Relaxed structures: GaAlN2

In strained GaAlN2, one Al atom in 8 was replaced by Zn, Cd or Hg. All runs used one cell of 32 atoms, in which the atoms and the lattice normal to the strained plane relaxed.

GaAlN2 (C222), under -1.5% of biaxial strain in the (110) plane ({100} on the underlying cubic axes), relaxed in PBEsol (VASP):
{"group": "C222", "cell": {"a": 4.377, "b": 4.513, "c": 4.356}, "sites": [["Al", "2c", 0, 0.5, 0.5], ["Ga", "2a", 0, 0, 0], ["N", "4k", 0.25, 0.25, 0.7395]]}

Zn substituting for Al in GaAlN2 (C222), under -1.5% of biaxial strain in the (110) plane ({100} on the underlying cubic axes), 1 in 8, relaxed in PBEsol (VASP):
{"group": "I222", "cell": {"a": 8.712, "b": 8.753, "c": 9.083}, "sites": [["Al", "2a", 0, 0, 0], ["Al", "2b", 0, 0.5, 0.5], ["Al", "2d", 0, 0.5, 0], ["Al", "8k", 0.0003, 0.2509, 0.7511], ["Ga", "8k", 0.2493, 0.2495, 0.5003], ["Ga", "8k", 0.2497, 0.4998, 0.2507], ["N", "8k", 0.119, 0.3747, 0.6242], ["N", "8k", 0.1196, 0.1245, 0.8752], ["N", "8k", 0.1201, 0.3759, 0.1242], ["N", "8k", 0.1261, 0.1312, 0.368], ["Zn", "2c", 0, 0, 0.5]]}

Cd substituting for Al in GaAlN2 (C222), under -1.5% of biaxial strain in the (110) plane ({100} on the underlying cubic axes), 1 in 8, spin-polarized, relaxed in PBEsol (VASP):
{"group": "I222", "cell": {"a": 8.712, "b": 8.753, "c": 9.212}, "sites": [["Al", "2a", 0, 0, 0], ["Al", "2b", 0, 0.5, 0.5], ["Al", "2d", 0, 0.5, 0], ["Al", "8k", 0.0002, 0.2543, 0.7542], ["Cd", "2c", 0, 0, 0.5], ["Ga", "8k", 0.2479, 0.4995, 0.2531], ["Ga", "8k", 0.2491, 0.2485, 0.0006], ["N", "8k", 0.1177, 0.3745, 0.6233], ["N", "8k", 0.1183, 0.1237, 0.8751], ["N", "8k", 0.121, 0.3777, 0.1226], ["N", "8k", 0.1353, 0.142, 0.3577]]}

Hg substituting for Al in GaAlN2 (C222), under -1.5% of biaxial strain in the (110) plane ({100} on the underlying cubic axes), 1 in 8, spin-polarized, relaxed in PBEsol (VASP):
{"group": "I222", "cell": {"a": 8.712, "b": 8.753, "c": 9.228}, "sites": [["Al", "2a", 0, 0, 0], ["Al", "2b", 0, 0.5, 0.5], ["Al", "2d", 0, 0.5, 0], ["Al", "8k", 0.001, 0.2553, 0.7548], ["Ga", "8k", 0.248, 0.4989, 0.2535], ["Ga", "8k", 0.2487, 0.2481, 0.0012], ["Hg", "2c", 0, 0, 0.5], ["N", "8k", 0.1179, 0.3749, 0.6233], ["N", "8k", 0.1179, 0.1239, 0.8753], ["N", "8k", 0.1211, 0.3782, 0.1224], ["N", "8k", 0.1367, 0.1448, 0.3556]]}
